Relaxed structures: Sc6PAs5

Films of Sc6PAs5 with (010) faces were cut to different thicknesses. Each has the bulk's composition, and bare surfaces. Indices refer to the conventional cell of the ordered crystal (C2/m). On the cubic axes of the simpler crystal in which P and As aren't told apart, (010) is of the type {110}. The in-plane lattice was held at the bulk's, and all atoms relaxed.

Sc6PAs5 (C2/m), relaxed in r2SCAN+D3(BJ):
{"group": "C2/m", "cell": {"a": 6.632, "b": 11.491, "c": 6.63, "beta": 109.49}, "sites": [["As", "2a", 0, 0, 0], ["As", "4g", 0, 0.3321, 0], ["As", "4h", 0, 0.1665, 0.5], ["P", "2d", 0, 0.5, 0.5], ["Sc", "4i", 0.2459, 0.5, 0.252], ["Sc", "8j", 0.2467, 0.3357, 0.7472]]}

The (010) surface of Sc6PAs5 (C2/m), 5.7 Å film, relaxed in r2SCAN:
12
Lattice="6.6711 -0.0015 0 -2.2262 6.2905 0 0 0 16.8427" pbc="T T F"
As 0 0 6.364
As 2.222 3.145 6.364
Sc 4.425 1.541 6.674
Sc 0.02 4.748 6.674
P 3.336 -0.001 8.421
Sc 1.129 1.56 8.421
As -1.113 3.145 8.421
Sc 3.316 4.729 8.421
Sc 4.425 1.541 10.169
Sc 0.02 4.748 10.169
As 0 0 10.478
As 2.222 3.145 10.478

The (010) surface of Sc6PAs5 (C2/m), 5.7 Å film, relaxed in PBEsol:
12
Lattice="6.5927 -0.0015 0 -2.2001 6.2147 0 0 0 16.8427" pbc="T T F"
As 0 0 6.372
As 2.196 3.107 6.372
Sc 4.371 1.519 6.684
Sc 0.022 4.694 6.684
P 3.296 -0.001 8.421
Sc 1.118 1.539 8.421
As -1.1 3.107 8.421
Sc 3.275 4.674 8.421
Sc 4.371 1.519 10.159
Sc 0.022 4.694 10.159
As 0 0 10.471
As 2.196 3.107 10.471

The (010) surface of Sc6PAs5 (C2/m), 5.7 Å film, relaxed in r2SCAN+D3(BJ):
12
Lattice="6.6317 -0.0001 0 -2.2118 6.252 0 0 0 16.8427" pbc="T T F"
As 0 0 6.36
As 2.21 3.126 6.36
Sc 4.399 1.532 6.67
Sc 0.021 4.72 6.67
P 3.316 0 8.421
Sc 1.123 1.55 8.421
As -1.106 3.126 8.421
Sc 3.297 4.702 8.421
Sc 4.399 1.532 10.172
Sc 0.021 4.72 10.172
As 0 0 10.483
As 2.21 3.126 10.483

The (010) surface of Sc6PAs5 (C2/m), 11.4 Å film, relaxed in r2SCAN:
24
Lattice="6.6706 -0.0016 0 -2.2262 6.291 0 0 0 22.5513" pbc="T T F"
As 0 0 6.33
As 2.222 3.145 6.334
Sc 4.426 1.545 6.703
Sc 0.018 4.745 6.703
Sc 1.131 1.554 8.282
Sc 3.314 4.736 8.282
P 3.335 -0.001 8.407
As -1.113 3.145 8.405
As 0 0 10.3
As 2.222 3.145 10.286
Sc 4.438 1.553 10.37
Sc 0.007 4.736 10.37
Sc 1.12 1.591 12.181
Sc 3.325 4.698 12.181
As 3.335 -0.001 12.265
As -1.113 3.145 12.251
As 0 0 14.146
P 2.222 3.145 14.145
Sc 4.427 1.59 14.269
Sc 0.018 4.699 14.269
Sc 1.131 1.599 15.848
Sc 3.313 4.69 15.848
As 3.335 -0.001 16.218
As -1.113 3.145 16.221

The (010) surface of Sc6PAs5 (C2/m), 11.4 Å film, relaxed in PBEsol:
24
Lattice="6.5922 -0.0017 0 -2.2001 6.2152 0 0 0 22.5513" pbc="T T F"
As 0 0 6.345
As 2.196 3.107 6.35
Sc 4.372 1.522 6.753
Sc 0.02 4.691 6.753
Sc 1.12 1.532 8.348
Sc 3.273 4.682 8.348
P 3.296 -0.001 8.461
As -1.1 3.108 8.452
As 0 0 10.302
As 2.196 3.107 10.284
Sc 4.383 1.532 10.371
Sc 0.009 4.682 10.371
Sc 1.109 1.574 12.181
As -1.1 3.108 12.249
Sc 3.283 4.639 12.181
As 3.296 -0.001 12.267
As 0 0 14.099
P 2.196 3.107 14.091
Sc 4.373 1.574 14.203
Sc 0.019 4.639 14.203
Sc 1.121 1.584 15.798
Sc 3.272 4.63 15.798
As 3.296 -0.001 16.202
As -1.1 3.108 16.206

The (010) surface of Sc6PAs5 (C2/m), 11.4 Å film, relaxed in r2SCAN+D3(BJ):
24
Lattice="6.6311 -0.0003 0 -2.2118 6.2527 0 0 0 22.5513" pbc="T T F"
As 0 0 6.333
As 2.21 3.126 6.336
Sc 4.4 1.536 6.713
Sc 0.019 4.716 6.713
Sc 1.125 1.544 8.303
Sc 3.295 4.708 8.303
P 3.316 0 8.423
As -1.106 3.126 8.421
As 0 0 10.301
As 2.21 3.126 10.287
Sc 4.411 1.544 10.371
Sc 0.008 4.708 10.371
Sc 1.114 1.582 12.181
As -1.106 3.126 12.25
Sc 3.305 4.671 12.181
As 3.316 0 12.264
As 0 0 14.13
P 2.21 3.126 14.128
Sc 4.401 1.582 14.249
Sc 0.019 4.671 14.249
Sc 1.125 1.59 15.838
Sc 3.294 4.663 15.838
As 3.316 0 16.215
As -1.106 3.126 16.218

The (010) surface of Sc6PAs5 (C2/m), 17.1 Å film, relaxed in r2SCAN:
36
Lattice="6.6706 -0.0016 0 -2.2262 6.291 0 0 0 28.2599" pbc="T T F"
As 0 0 6.277
As 2.222 3.145 6.28
Sc 4.426 1.544 6.655
Sc 0.019 4.745 6.655
Sc 1.131 1.554 8.278
Sc 3.314 4.736 8.278
P 3.335 -0.001 8.367
As -1.113 3.145 8.364
As 0 0 10.266
Sc 4.437 1.552 10.311
As 2.222 3.145 10.254
Sc 0.007 4.737 10.311
As 3.335 -0.001 12.211
Sc 1.122 1.593 12.224
As -1.113 3.145 12.195
Sc 3.322 4.697 12.224
As 0 0 14.13
Sc 4.422 1.598 14.13
P 2.222 3.145 14.13
Sc 0.022 4.691 14.13
As 3.335 -0.001 16.048
Sc 1.122 1.593 16.036
Sc 3.322 4.697 16.036
As -1.113 3.145 16.065
Sc 4.437 1.552 17.948
Sc 0.007 4.737 17.948
As 0 0 17.993
As 2.222 3.145 18.006
P 3.335 -0.001 19.893
As -1.113 3.145 19.896
Sc 1.131 1.554 19.982
Sc 3.314 4.736 19.982
Sc 4.426 1.544 21.604
Sc 0.019 4.745 21.604
As 0 0 21.983
As 2.222 3.145 21.98

The (010) surface of Sc6PAs5 (C2/m), 17.1 Å film, relaxed in PBEsol:
36
Lattice="6.5922 -0.0017 0 -2.2001 6.2152 0 0 0 28.2599" pbc="T T F"
As 0 0 6.343
As 2.196 3.107 6.347
Sc 4.371 1.522 6.737
Sc 0.021 4.692 6.737
P 3.296 -0.001 8.45
Sc 1.119 1.532 8.366
As -1.1 3.108 8.44
Sc 3.273 4.681 8.366
As 0 0 10.313
As 2.196 3.107 10.297
Sc 4.383 1.531 10.354
Sc 0.009 4.682 10.354
As 3.296 -0.001 12.238
As -1.1 3.108 12.216
Sc 1.111 1.576 12.253
Sc 3.281 4.638 12.253
As 0 0 14.13
Sc 4.37 1.582 14.13
P 2.196 3.107 14.13
Sc 0.022 4.632 14.13
As 3.296 -0.001 16.022
Sc 1.111 1.576 16.007
As -1.1 3.108 16.044
Sc 3.281 4.638 16.007
As 0 0 17.947
Sc 4.383 1.531 17.906
Sc 0.009 4.682 17.906
As 2.196 3.107 17.963
P 3.296 -0.001 19.81
As -1.1 3.108 19.819
Sc 1.119 1.532 19.894
Sc 3.273 4.681 19.894
Sc 4.371 1.522 21.523
Sc 0.021 4.692 21.523
As 0 0 21.917
As 2.196 3.107 21.913

The (010) surface of Sc6PAs5 (C2/m), 17.1 Å film, relaxed in r2SCAN+D3(BJ):
36
Lattice="6.6311 -0.0003 0 -2.2118 6.2527 0 0 0 28.2599" pbc="T T F"
As 0 0 6.301
As 2.21 3.126 6.304
Sc 4.4 1.536 6.683
Sc 0.019 4.717 6.683
Sc 1.124 1.544 8.313
Sc 3.295 4.708 8.313
P 3.316 0 8.399
As -1.106 3.126 8.395
As 0 0 10.287
Sc 4.411 1.544 10.332
As 2.21 3.126 10.274
Sc 0.008 4.709 10.332
As 3.316 0 12.223
Sc 1.116 1.583 12.236
As -1.106 3.126 12.206
Sc 3.303 4.669 12.236
As 0 0 14.13
Sc 4.397 1.589 14.13
P 2.21 3.126 14.13
Sc 0.022 4.663 14.13
As 3.316 0 16.037
Sc 1.116 1.583 16.024
Sc 3.303 4.669 16.024
As -1.106 3.126 16.054
Sc 4.411 1.544 17.928
Sc 0.008 4.709 17.928
As 0 0 17.972
As 2.21 3.126 17.985
P 3.316 0 19.861
Sc 1.124 1.544 19.947
As -1.106 3.126 19.865
Sc 3.295 4.708 19.947
Sc 4.4 1.536 21.577
Sc 0.019 4.717 21.577
As 0 0 21.959
As 2.21 3.126 21.956
